Relaxed structures: LaZnGa3

Films of LaZnGa3 with (001) faces were cut to different thicknesses. Each has the bulk's composition, and bare surfaces. Indices refer to the conventional cell of the ordered crystal (P21/m). The in-plane lattice was held at the bulk's, and all atoms relaxed.

LaZnGa3 (P21/m), relaxed in r2SCAN:
{"group": "P2_1/m", "cell": {"a": 5.707, "b": 6.042, "c": 5.754, "beta": 90.73}, "sites": [["Ga", "2e", 0.0493, 0.25, 0.3456], ["Ga", "4f", 0.3409, 0.0022, 0.665], ["La", "2e", 0.1606, 0.75, 0.1712], ["Zn", "2e", 0.3574, 0.25, 0.0473]]}

The (001) surface of LaZnGa3 (P21/m), 5.7 Å film, relaxed in PBEsol:
10
Lattice="5.6664 0 0 0 5.9594 0 0 0 16.9758" pbc="T T F"
Ga 0.405 4.47 6.572
La 4.884 1.49 6.983
Zn 3.78 4.47 7.28
Ga 1.977 0.215 7.407
Ga 1.977 2.765 7.407
Ga 3.471 3.195 9.568
Ga 3.471 5.744 9.568
Zn 1.669 1.49 9.695
La 0.565 4.47 9.993
Ga 5.043 1.49 10.404

The (001) surface of LaZnGa3 (P21/m), 5.7 Å film, relaxed in r2SCAN:
10
Lattice="5.7066 0 0 0 6.0418 0 0 0 16.9758" pbc="T T F"
Ga 0.438 4.531 6.608
La 4.927 1.51 6.942
Zn 3.807 4.531 7.259
Ga 2.003 0.232 7.405
Ga 2.003 2.789 7.405
Ga 3.484 3.253 9.571
Ga 3.484 5.81 9.571
Zn 1.68 1.51 9.716
La 0.56 4.531 10.033
Ga 5.049 1.51 10.368

The (001) surface of LaZnGa3 (P21/m), 11.4 Å film, relaxed in PBEsol:
20
Lattice="5.6664 0 0 0 5.9594 0 0 0 22.6705" pbc="T T F"
Ga 0.037 4.47 6.339
Ga 1.84 0.228 6.646
Ga 1.84 2.751 6.646
La 4.629 1.49 7.426
Zn 3.512 4.47 7.366
Zn 1.978 1.49 9.025
La 0.831 4.47 9.388
Ga 5.622 1.49 10.425
Ga 3.596 3.132 10.377
Ga 3.596 5.807 10.377
Ga 5.384 4.47 12.246
Ga 1.744 0.152 12.294
Ga 1.744 2.828 12.294
La 4.508 1.49 13.283
Zn 3.362 4.47 13.645
La 0.71 4.47 15.245
Zn 1.827 1.49 15.304
Ga 3.5 3.208 16.024
Ga 3.5 5.731 16.024
Ga 5.303 1.49 16.332

The (001) surface of LaZnGa3 (P21/m), 11.4 Å film, relaxed in r2SCAN:
20
Lattice="5.7066 0 0 0 6.0418 0 0 0 22.6705" pbc="T T F"
Ga 0.062 4.531 6.34
Ga 1.749 0.286 6.546
Ga 1.749 2.735 6.546
Zn 3.397 4.531 6.704
La 4.582 1.51 7.278
Zn 1.994 1.51 9.02
La 0.844 4.531 9.405
Ga 5.589 1.51 10.328
Ga 3.628 3.204 10.408
Ga 3.628 5.858 10.408
Ga 1.749 0.184 12.263
Ga 1.749 2.837 12.263
Ga 5.495 4.531 12.343
La 4.534 1.51 13.266
Zn 3.384 4.531 13.651
La 0.795 4.531 15.393
Zn 1.981 1.51 15.967
Ga 3.629 3.307 16.125
Ga 3.629 5.756 16.125
Ga 5.315 1.51 16.331

The (001) surface of LaZnGa3 (P21/m), 17.1 Å film, relaxed in PBEsol:
30
Lattice="5.6664 0 0 0 5.9594 0 0 0 28.3652" pbc="T T F"
Ga 0.088 4.47 6.395
Ga 1.888 0.219 6.613
Ga 1.888 2.76 6.613
Zn 3.547 4.47 7.418
La 4.673 1.49 7.451
Zn 1.988 1.49 8.958
La 0.846 4.47 9.439
Ga 3.622 3.095 10.336
Ga 3.622 5.844 10.336
Ga 0.031 1.49 10.444
Ga 5.26 4.47 12.199
Ga 1.77 0.06 12.255
Ga 1.77 2.92 12.255
La 4.549 1.49 13.253
Zn 3.415 4.47 13.838
Zn 1.815 1.49 14.528
La 0.681 4.47 15.112
Ga 3.461 3.039 16.11
Ga 3.461 5.9 16.11
Ga 5.637 1.49 16.166
Ga 5.199 4.47 17.921
Ga 1.609 0.115 18.029
Ga 1.609 2.864 18.029
La 4.385 1.49 18.926
Zn 3.243 4.47 19.407
Zn 1.683 1.49 20.947
La 0.558 4.47 20.914
Ga 3.343 3.199 21.752
Ga 3.343 5.74 21.752
Ga 5.143 1.49 21.97

The (001) surface of LaZnGa3 (P21/m), 22.8 Å film, relaxed in PBEsol:
40
Lattice="5.6664 0 0 0 5.9594 0 0 0 34.0599" pbc="T T F"
Ga 0.096 4.47 6.422
Ga 1.902 0.213 6.638
Ga 1.902 2.767 6.638
La 4.686 1.49 7.461
Zn 3.562 4.47 7.475
Zn 1.999 1.49 8.974
La 0.845 4.47 9.466
Ga 3.638 3.095 10.333
Ga 3.638 5.844 10.333
Ga 0.038 1.49 10.453
Ga 5.256 4.47 12.218
Ga 1.79 0.031 12.254
Ga 1.79 2.948 12.254
La 4.573 1.49 13.267
Zn 3.433 4.47 13.88
Zn 1.818 1.49 14.458
La 0.688 4.47 15.152
Ga 3.484 2.985 16.081
Ga 3.484 5.954 16.081
Ga 0.061 1.49 16.176
Ga 5.061 4.47 17.884
Ga 1.637 0.005 17.979
Ga 1.637 2.974 17.979
La 4.434 1.49 18.908
Zn 3.304 4.47 19.602
Zn 1.689 1.49 20.18
La 0.549 4.47 20.793
Ga 5.532 1.49 21.842
Ga 3.331 3.011 21.806
Ga 3.331 5.928 21.806
Ga 5.084 4.47 23.606
Ga 1.484 0.115 23.727
Ga 1.484 2.864 23.727
La 4.277 1.49 24.594
Zn 3.123 4.47 25.085
Zn 1.56 1.49 26.584
La 0.436 4.47 26.599
Ga 3.22 3.193 27.422
Ga 3.22 5.746 27.422
Ga 5.026 1.49 27.638
